Relaxed structures: Fe3Ga

In Fe3Ga, one Fe atom in 24 was replaced by Li or Pd. All runs used one cell of 32 atoms, in which the atoms and the lattice relaxed.

Li substituting for Fe in Fe3Ga (Pm-3m), 1 in 24, spin-polarized, relaxed in PBEsol:
{"group": "P4/mmm", "cell": {"a": 7.148, "c": 7.295}, "sites": [["Fe", "1b", 0, 0, 0.5], ["Fe", "1c", 0.5, 0.5, 0], ["Fe", "1d", 0.5, 0.5, 0.5], ["Fe", "2e", 0, 0.5, 0.5], ["Fe", "2f", 0, 0.5, 0], ["Fe", "8s", 0, 0.2521, 0.2515], ["Fe", "8t", 0.251, 0.5, 0.2489], ["Ga", "4j", 0.2496, 0.2496, 0], ["Ga", "4k", 0.2503, 0.2503, 0.5], ["Li", "1a", 0, 0, 0]]}

Pd substituting for Fe in Fe3Ga (Pm-3m), 1 in 24, spin-polarized, relaxed in PBEsol:
{"group": "P4/mmm", "cell": {"a": 7.178, "c": 7.333}, "sites": [["Fe", "1b", 0, 0, 0.5], ["Fe", "1c", 0.5, 0.5, 0], ["Fe", "1d", 0.5, 0.5, 0.5], ["Fe", "2e", 0, 0.5, 0.5], ["Fe", "2f", 0, 0.5, 0], ["Fe", "8s", 0, 0.2556, 0.2565], ["Fe", "8t", 0.2515, 0.5, 0.2488], ["Ga", "4j", 0.251, 0.251, 0], ["Ga", "4k", 0.2519, 0.2519, 0.5], ["Pd", "1a", 0, 0, 0]]}
